Relaxed structures: TlInS

Biaxial strain was applied to TlInS in the (001) plane. Positive strain is tensile. Indices refer to the conventional cell of the ordered crystal (Cmcm). The atoms and the rest of the lattice relaxed, so that the only stress is the imposed one.

TlInS (Cmcm), relaxed in LDA (CP2K):
{"group": "Cmcm", "cell": {"a": 3.947, "b": 12.939, "c": 6.039}, "sites": [["In", "4c", 0, 0.4699, 0.75], ["S", "4c", 0, 0.1601, 0.25], ["Tl", "4c", 0, 0.1671, 0.75]]}

TlInS (Cmcm), -0.8% biaxial strain in the (001) plane, relaxed in r2SCAN (our DFT code):
{"group": "Cmcm", "cell": {"a": 3.931, "b": 13.798, "c": 6.208}, "sites": [["In", "4c", 0, 0.4677, 0.75], ["S", "4c", 0, 0.1545, 0.25], ["Tl", "4c", 0, 0.1714, 0.75]]}

TlInS (Cmcm), -0.8% biaxial strain in the (001) plane, relaxed in PBEsol (our DFT code):
{"group": "Cmcm", "cell": {"a": 3.932, "b": 13.147, "c": 6.105}, "sites": [["In", "4c", 0, 0.4686, 0.75], ["S", "4c", 0, 0.1603, 0.25], ["Tl", "4c", 0, 0.168, 0.75]]}

TlInS (Cmcm), -0.8% biaxial strain in the (001) plane, relaxed in HSE06 (our DFT code):
{"group": "Cmcm", "cell": {"a": 3.926, "b": 14.031, "c": 6.246}, "sites": [["In", "4c", 0, 0.466, 0.75], ["S", "4c", 0, 0.1532, 0.25], ["Tl", "4c", 0, 0.1714, 0.75]]}

TlInS (Cmcm), -0.8% biaxial strain in the (001) plane, relaxed in LDA (CP2K):
{"group": "Cmcm", "cell": {"a": 3.915, "b": 12.834, "c": 6.04}, "sites": [["In", "4c", 0, 0.4703, 0.75], ["S", "4c", 0, 0.1616, 0.25], ["Tl", "4c", 0, 0.1662, 0.75]]}

TlInS (Cmcm), -1.6% biaxial strain in the (001) plane, relaxed in r2SCAN (our DFT code):
{"group": "Cmcm", "cell": {"a": 3.899, "b": 13.687, "c": 6.212}, "sites": [["In", "4c", 0, 0.4679, 0.75], ["S", "4c", 0, 0.1559, 0.25], ["Tl", "4c", 0, 0.1703, 0.75]]}

TlInS (Cmcm), -1.6% biaxial strain in the (001) plane, relaxed in PBEsol (our DFT code):
{"group": "Cmcm", "cell": {"a": 3.9, "b": 13.041, "c": 6.102}, "sites": [["In", "4c", 0, 0.469, 0.75], ["S", "4c", 0, 0.1618, 0.25], ["Tl", "4c", 0, 0.1672, 0.75]]}

TlInS (Cmcm), -1.6% biaxial strain in the (001) plane, relaxed in HSE06 (our DFT code):
{"group": "Cmcm", "cell": {"a": 3.894, "b": 13.918, "c": 6.25}, "sites": [["In", "4c", 0, 0.4664, 0.75], ["S", "4c", 0, 0.1543, 0.25], ["Tl", "4c", 0, 0.1708, 0.75]]}

TlInS (Cmcm), -1.6% biaxial strain in the (001) plane, relaxed in LDA (CP2K):
{"group": "Cmcm", "cell": {"a": 3.884, "b": 12.73, "c": 6.039}, "sites": [["In", "4c", 0, 0.4707, 0.75], ["S", "4c", 0, 0.163, 0.25], ["Tl", "4c", 0, 0.1655, 0.75]]}

TlInS (Cmcm), -2.4% biaxial strain in the (001) plane, relaxed in r2SCAN (our DFT code):
{"group": "Cmcm", "cell": {"a": 3.868, "b": 13.576, "c": 6.212}, "sites": [["In", "4c", 0, 0.4683, 0.75], ["S", "4c", 0, 0.1573, 0.25], ["Tl", "4c", 0, 0.1695, 0.75]]}

TlInS (Cmcm), -2.4% biaxial strain in the (001) plane, relaxed in PBEsol (our DFT code):
{"group": "Cmcm", "cell": {"a": 3.869, "b": 12.935, "c": 6.101}, "sites": [["In", "4c", 0, 0.4695, 0.75], ["S", "4c", 0, 0.1631, 0.25], ["Tl", "4c", 0, 0.1665, 0.75]]}

TlInS (Cmcm), -2.4% biaxial strain in the (001) plane, relaxed in HSE06 (our DFT code):
{"group": "Cmcm", "cell": {"a": 3.863, "b": 13.805, "c": 6.252}, "sites": [["In", "4c", 0, 0.4669, 0.75], ["S", "4c", 0, 0.1554, 0.25], ["Tl", "4c", 0, 0.1701, 0.75]]}

TlInS (Cmcm), -2.4% biaxial strain in the (001) plane, relaxed in LDA (CP2K):
{"group": "Cmcm", "cell": {"a": 3.852, "b": 12.627, "c": 6.039}, "sites": [["In", "4c", 0, 0.4711, 0.75], ["S", "4c", 0, 0.1643, 0.25], ["Tl", "4c", 0, 0.1648, 0.75]]}

TlInS (Cmcm), -2.4% biaxial strain in the (001) plane, other dimensions held, relaxed in r2SCAN (our DFT code):
{"group": "Cmcm", "cell": {"a": 3.868, "b": 13.576, "c": 6.202}, "sites": [["In", "4c", 0, 0.4683, 0.75], ["S", "4c", 0, 0.1573, 0.25], ["Tl", "4c", 0, 0.1695, 0.75]]}

TlInS (Cmcm), -2.4% biaxial strain in the (001) plane, other dimensions held, relaxed in PBEsol (our DFT code):
{"group": "Cmcm", "cell": {"a": 3.869, "b": 12.935, "c": 6.106}, "sites": [["In", "4c", 0, 0.4695, 0.75], ["S", "4c", 0, 0.1631, 0.25], ["Tl", "4c", 0, 0.1665, 0.75]]}

TlInS (Cmcm), -2.4% biaxial strain in the (001) plane, other dimensions held, relaxed in HSE06 (our DFT code):
{"group": "Cmcm", "cell": {"a": 3.863, "b": 13.805, "c": 6.239}, "sites": [["In", "4c", 0, 0.4669, 0.75], ["S", "4c", 0, 0.1554, 0.25], ["Tl", "4c", 0, 0.17, 0.75]]}

TlInS (Cmcm), -2.4% biaxial strain in the (001) plane, other dimensions held, relaxed in LDA (CP2K):
{"group": "Cmcm", "cell": {"a": 3.852, "b": 12.627, "c": 6.039}, "sites": [["In", "4c", 0, 0.4712, 0.75], ["S", "4c", 0, 0.1643, 0.25], ["Tl", "4c", 0, 0.1649, 0.75]]}
